Relaxed structures: PdSe

The crystal structure of PdSe was changed from P42/m to wurtzite, zinc blende or rocksalt. The composition was held, and the atoms and the lattice relaxed within each structure's symmetry.

PdSe (P63mc), unstable to distortion according to a learned potential, relaxed in PBE (VASP):
{"group": "P6_3mc", "cell": {"a": 3.821, "c": 7.194}, "sites": [["Pd", "2b", "1/3", "2/3", 0.0143], ["Se", "2b", "1/3", "2/3", 0.3617]]}

PdSe (Fm-3m), relaxed in PBE (VASP):
{"group": "Fm-3m", "cell": {"a": 5.289}, "sites": [["Pd", "4a", 0, 0, 0], ["Se", "4b", 0, 0, 0.5]]}
